Relaxed structures: HfZr2TiN4

One point defect at a time was put into HfZr2TiN4: N vacancy (next to 1 Hf, 2 Ti and 3 Zr); Zr-on-Ti antisite. The perfect cell has 32 atoms. Its lattice was held, and the atoms relaxed.

HfZr2TiN4 (I-4m2), relaxed in r2SCAN (VASP):
{"group": "I-4m2", "cell": {"a": 4.502, "c": 8.979}, "sites": [["Hf", "2d", 0, 0.5, 0.75], ["N", "4e", 0, 0, 0.2454], ["N", "4f", 0, 0.5, 0.5041], ["Ti", "2a", 0, 0, 0], ["Zr", "2b", 0, 0, 0.5], ["Zr", "2c", 0, 0.5, 0.25]]}

A neutral N vacancy (next to 1 Hf, 2 Ti and 3 Zr) in HfZr2TiN4 (I-4m2), 32-atom cell, relaxed in r2SCAN (VASP):
31
Lattice="-4.5018 -4.5018 0 -4.5018 4.5018 0 0 -4.5018 -8.9794" pbc="T T T"
N -4.502 -6.753 -8.941
N -4.502 -2.251 -8.941
Hf -4.502 -6.753 -6.769
N -4.491 -4.502 -6.765
Hf -4.502 -2.251 -6.769
N -4.512 0 -6.765
Zr -6.753 -4.502 -6.697
Zr -2.251 -4.502 -6.737
N -2.251 -2.256 -6.678
N -6.753 -2.246 -6.678
N -4.502 -6.753 -4.529
Zr -4.502 -4.502 -4.485
Ti -6.753 -2.264 -4.489
N -4.502 -2.251 -4.529
Ti -2.251 -2.238 -4.489
Zr -4.501 0 -4.485
N -2.251 0 -4.461
N -6.753 0 -4.442
N -6.753 -2.256 -2.308
N -2.251 -2.245 -2.308
Hf -6.753 0 -2.272
N -4.515 -4.502 -2.22
Zr -4.502 -2.251 -2.203
N -4.489 0 -2.22
Hf -2.251 0 -2.244
Zr -4.502 2.251 -2.203
Zr -6.753 -2.243 -0.003
Ti -4.421 0 -0.01
N -2.251 0 -0.028
Ti -0.081 0 -0.01
Zr -6.753 2.243 -0.003

A neutral N vacancy (next to 1 Hf, 2 Ti and 3 Zr) in HfZr2TiN4 (I-4m2), 32-atom cell, relaxed in PBEsol (VASP):
31
Lattice="-4.4718 -4.4718 0 -4.4718 4.4718 0 0 -4.4718 -8.9178" pbc="T T T"
N -4.472 -6.708 -8.888
N -4.472 -2.236 -8.888
Hf -4.472 -6.708 -6.716
N -4.468 -4.472 -6.732
Zr -2.236 -4.472 -6.681
Hf -4.472 -2.236 -6.716
N -4.475 0 -6.732
Zr -6.708 -4.472 -6.64
N -6.708 -2.236 -6.635
N -2.236 -2.236 -6.635
N -4.472 -6.708 -4.49
Zr -4.473 -4.472 -4.455
Ti -6.708 -2.244 -4.457
N -4.472 -2.236 -4.49
Ti -2.236 -2.227 -4.457
Zr -4.471 0 -4.455
N -6.708 0 -4.415
N -2.236 0 -4.44
N -6.708 -2.236 -2.287
N -2.236 -2.236 -2.287
Hf -6.708 0 -2.269
N -4.476 -4.472 -2.189
Zr -4.472 -2.236 -2.198
N -4.467 0 -2.189
Hf -2.236 0 -2.238
Zr -4.472 2.236 -2.198
Zr -2.236 -2.224 -0.003
Ti -4.363 0 -0.006
N -2.236 0 -0.023
Ti -0.109 0 -0.006
Zr -2.236 2.224 -0.003

A neutral Zr-on-Ti antisite in HfZr2TiN4 (I-4m2), 32-atom cell, relaxed in r2SCAN (VASP):
{"group": "I-42m", "cell": {"a": 6.366, "c": 17.959}, "sites": [["Hf", "8i", 0.2486, 0.2486, 0.374], ["N", "4e", 0, 0, 0.1257], ["N", "4e", 0, 0, 0.3774], ["N", "8h", 0, 0.5, 0.1277], ["N", "8i", 0.2448, 0.2448, 0.4978], ["N", "8i", 0.25, 0.25, 0.252], ["Ti", "2b", 0, 0, 0.5], ["Ti", "4d", 0, 0.5, 0.25], ["Zr", "2a", 0, 0, 0], ["Zr", "4c", 0, 0.5, 0], ["Zr", "4e", 0, 0, 0.2502], ["Zr", "8i", 0.249, 0.249, 0.626]]}

A neutral Zr-on-Ti antisite in HfZr2TiN4 (I-4m2), 32-atom cell, relaxed in PBEsol (VASP):
{"group": "I-42m", "cell": {"a": 6.324, "c": 17.836}, "sites": [["Hf", "8i", 0.2488, 0.2488, 0.3741], ["N", "4e", 0, 0, 0.1256], ["N", "4e", 0, 0, 0.3778], ["N", "8h", 0, 0.5, 0.128], ["N", "8i", 0.2445, 0.2445, 0.4983], ["N", "8i", 0.25, 0.25, 0.2516], ["Ti", "2b", 0, 0, 0.5], ["Ti", "4d", 0, 0.5, 0.25], ["Zr", "2a", 0, 0, 0], ["Zr", "4c", 0, 0.5, 0], ["Zr", "4e", 0, 0, 0.2504], ["Zr", "8i", 0.249, 0.249, 0.6259]]}
